Relaxed structures: SnPtS3Se

One point defect at a time was put into SnPtS3Se: S-on-Se antisite; Pt-on-Sn antisite (next to 4 S and 2 Se). The perfect cell has 48 atoms. Its lattice was held, and the atoms relaxed.

SnPtS3Se (C2/m), relaxed in HSE06:
{"group": "C2/m", "cell": {"a": 12.473, "b": 7.267, "c": 7.356, "beta": 124.51}, "sites": [["Pt", "4f", 0.25, 0.25, 0.5], ["S", "4i", 0.2468, 0, 0.7064], ["S", "8j", 0.0179, 0.246, 0.2677], ["Se", "4i", 0.2413, 0.5, 0.7268], ["Sn", "2a", 0, 0, 0], ["Sn", "2c", 0, 0, 0.5]]}

A neutral S-on-Se antisite in SnPtS3Se (C2/m), 48-atom cell, relaxed in HSE06:
48
Lattice="-4.1624 7.2666 6.0648 -4.1624 -7.2666 6.0648 12.4731 0 -0.01" pbc="T T T"
Sn 0.016 0 0.028
S -0.904 -1.789 1.627
S 5.351 -1.848 1.6
S -0.904 1.789 1.627
S 5.351 1.848 1.6
S 1.95 0 1.701
S 8.17 0 1.766
Sn 4.157 -3.619 3.015
Pt 1.031 -1.793 3.02
Pt 7.272 -1.817 3.018
Sn 10.378 0 3.024
Pt 1.031 1.793 3.02
Pt 7.272 1.817 3.018
Sn 4.157 3.619 3.015
S 6.372 -3.627 4.276
S 0.12 0 4.291
S 6.372 3.627 4.276
Se 0.004 -3.615 4.39
S 2.968 -1.825 4.42
S 9.194 -1.788 4.432
Se 6.216 0 4.391
S 2.968 1.825 4.42
S 9.194 1.788 4.432
Se 0.004 3.615 4.39
Sn 2.089 -3.617 6.054
Sn 8.301 0 6.055
Sn 2.089 3.617 6.054
Se 4.17 -3.628 7.719
S -5.055 -1.788 7.692
S 1.195 -1.843 7.691
Se -2.075 0 7.712
S -5.055 1.788 7.692
S 1.195 1.843 7.691
Se 4.17 3.628 7.719
S -2.227 -3.65 7.832
S -2.227 3.65 7.832
S 4.019 0 7.857
Pt -3.118 -1.824 9.087
Pt 3.118 -1.817 9.105
Sn -6.234 0 9.112
Pt -3.118 1.824 9.087
Pt 3.118 1.817 9.105
S -4.004 0 10.341
S -1.188 -1.859 10.491
S 5.05 -1.785 10.518
Se 2.071 0 10.483
S 5.05 1.785 10.518
S -1.188 1.859 10.491

A neutral S-on-Se antisite in SnPtS3Se (C2/m), 48-atom cell, relaxed in PBEsol:
48
Lattice="-4.1307 7.2431 6.0313 -4.1307 -7.2431 6.0313 12.4038 0 0.0077" pbc="T T T"
Sn 0.008 0 0.028
S -0.905 -1.813 1.617
S 5.323 -1.813 1.593
S -0.905 1.813 1.617
S 5.323 1.813 1.593
S 1.959 0 1.701
S 8.121 0 1.753
Pt 1.028 -1.788 3.008
Pt 7.237 -1.811 3.015
Sn 10.324 0 3.028
Pt 1.028 1.788 3.008
Pt 7.237 1.811 3.015
S 6.349 -3.615 4.281
S 0.132 0 4.292
S 6.349 3.615 4.281
Se -0.017 -3.606 4.374
S 2.965 -1.789 4.405
S 9.153 -1.811 4.432
Se 6.157 0 4.379
S 2.965 1.789 4.405
S 9.153 1.811 4.432
Se -0.017 3.606 4.374
Sn 2.091 -3.606 6.028
Sn 8.26 0 6.04
Sn 2.091 3.606 6.028
S -5.021 -1.812 7.648
S -5.021 1.812 7.648
Se 4.189 -3.615 7.69
S 1.196 -1.809 7.651
Se -2.023 0 7.669
S 1.196 1.809 7.651
Se 4.189 3.615 7.69
S -2.213 -3.64 7.776
S 4.001 0 7.811
S -2.213 3.64 7.776
Sn 0.008 -3.637 9.035
Pt -3.087 -1.818 9.041
Pt -3.087 1.818 9.041
Sn 0.008 3.637 9.035
Pt 3.113 -1.811 9.069
Sn -6.187 0 9.064
Pt 3.113 1.811 9.069
S -3.956 0 10.303
S -1.159 -1.824 10.442
Se 2.042 0 10.439
S -1.159 1.824 10.442
S 5.04 -1.809 10.483
S 5.04 1.809 10.483

A neutral S-on-Se antisite in SnPtS3Se (C2/m), 48-atom cell, relaxed in r2SCAN:
48
Lattice="-4.166 7.2756 6.0661 -4.166 -7.2756 6.0661 12.5046 0 0.0042" pbc="T T T"
Sn 0.016 0 0.028
S -0.909 -1.804 1.623
S 5.361 -1.837 1.604
S -0.909 1.804 1.623
S 5.361 1.837 1.604
S 1.972 0 1.696
S 8.197 0 1.76
Sn 4.171 -3.624 3.023
Pt 1.037 -1.796 3.025
Pt 7.293 -1.819 3.03
Sn 10.408 0 3.038
Pt 1.037 1.796 3.025
Pt 7.293 1.819 3.03
Sn 4.171 3.624 3.023
S 6.388 -3.632 4.304
S 0.12 0 4.313
S 6.388 3.632 4.304
Se -0.006 -3.621 4.408
S 2.986 -1.815 4.432
Se 6.222 0 4.416
S 2.986 1.815 4.432
Se -0.006 3.621 4.408
S 9.227 -1.803 4.452
S 9.227 1.803 4.452
Sn 2.101 -3.623 6.062
Sn 8.329 0 6.07
Sn 2.101 3.623 6.062
Se 4.204 -3.633 7.719
S -5.063 -1.803 7.689
S 1.202 -1.833 7.695
Se -2.056 0 7.704
S -5.063 1.803 7.689
S 1.202 1.833 7.695
Se 4.204 3.633 7.719
S -2.219 -3.655 7.821
S -2.219 3.655 7.821
S 4.043 0 7.852
Pt -3.116 -1.826 9.093
Pt 3.136 -1.819 9.118
Sn -6.24 0 9.113
Pt -3.116 1.826 9.093
Pt 3.136 1.819 9.118
S -4.007 0 10.363
S -1.174 -1.848 10.505
S 5.08 -1.801 10.538
Se 2.073 0 10.509
S -1.174 1.848 10.505
S 5.08 1.801 10.538

A neutral Pt-on-Sn antisite (next to 4 S and 2 Se) in SnPtS3Se (C2/m), 48-atom cell, relaxed in HSE06:
{"group": "C2/m", "cell": {"a": 14.711, "b": 14.533, "c": 12.473, "beta": 124.51}, "sites": [["Pt", "2a", 0, 0, 0], ["Pt", "8j", 0.2471, 0.1248, 0.2479], ["Pt", "8j", 0.2497, 0.125, 0.7494], ["S", "4i", 0.1457, 0, 0.7511], ["S", "4i", 0.1494, 0.5, 0.7549], ["S", "8j", 0.1233, 0.1151, 0.0166], ["S", "8j", 0.1332, 0.1275, 0.5171], ["S", "8j", 0.1356, 0.3736, 0.5199], ["S", "8j", 0.1357, 0.377, 0.0186], ["S", "8j", 0.1456, 0.2506, 0.2528], ["Se", "4i", 0.1272, 0, 0.2434], ["Se", "4i", 0.1366, 0.5, 0.2585], ["Se", "8j", 0.138, 0.2507, 0.7595], ["Sn", "2b", 0, 0.5, 0], ["Sn", "4f", 0.25, 0.25, 0.5], ["Sn", "4h", 0, 0.2514, 0.5], ["Sn", "4i", 0.2472, 0, 0.9979]]}

A neutral Pt-on-Sn antisite (next to 4 S and 2 Se) in SnPtS3Se (C2/m), 48-atom cell, relaxed in PBEsol:
{"group": "C2/m", "cell": {"a": 14.62, "b": 14.486, "c": 12.404, "beta": 124.37}, "sites": [["Pt", "2a", 0, 0, 0], ["Pt", "8j", 0.2472, 0.1248, 0.2479], ["Pt", "8j", 0.2497, 0.125, 0.7492], ["S", "4i", 0.1444, 0, 0.7495], ["S", "4i", 0.1478, 0.5, 0.753], ["S", "8j", 0.1225, 0.1163, 0.016], ["S", "8j", 0.1328, 0.1255, 0.5164], ["S", "8j", 0.1353, 0.375, 0.0182], ["S", "8j", 0.1354, 0.3756, 0.5195], ["S", "8j", 0.1442, 0.2506, 0.2513], ["Se", "4i", 0.1265, 0, 0.2447], ["Se", "4i", 0.1365, 0.5, 0.261], ["Se", "8j", 0.138, 0.2508, 0.7617], ["Sn", "2b", 0, 0.5, 0], ["Sn", "4f", 0.25, 0.25, 0.5], ["Sn", "4h", 0, 0.2513, 0.5], ["Sn", "4i", 0.2476, 0, 0.9981]]}

A neutral Pt-on-Sn antisite (next to 4 S and 2 Se) in SnPtS3Se (C2/m), 48-atom cell, relaxed in r2SCAN:
{"group": "C2/m", "cell": {"a": 14.718, "b": 14.551, "c": 12.505, "beta": 124.46}, "sites": [["Pt", "2a", 0, 0, 0], ["Pt", "8j", 0.2471, 0.1248, 0.2479], ["Pt", "8j", 0.2497, 0.125, 0.7493], ["S", "4i", 0.1444, 0, 0.7505], ["S", "4i", 0.148, 0.5, 0.7542], ["S", "8j", 0.123, 0.116, 0.0159], ["S", "8j", 0.1328, 0.1267, 0.5164], ["S", "8j", 0.1352, 0.3761, 0.0181], ["S", "8j", 0.1353, 0.3745, 0.5193], ["S", "8j", 0.1442, 0.2506, 0.2523], ["Se", "4i", 0.1262, 0, 0.2441], ["Se", "4i", 0.1355, 0.5, 0.2591], ["Se", "8j", 0.1371, 0.2507, 0.7601], ["Sn", "2b", 0, 0.5, 0], ["Sn", "4f", 0.25, 0.25, 0.5], ["Sn", "4h", 0, 0.2514, 0.5], ["Sn", "4i", 0.2473, 0, 0.9979]]}
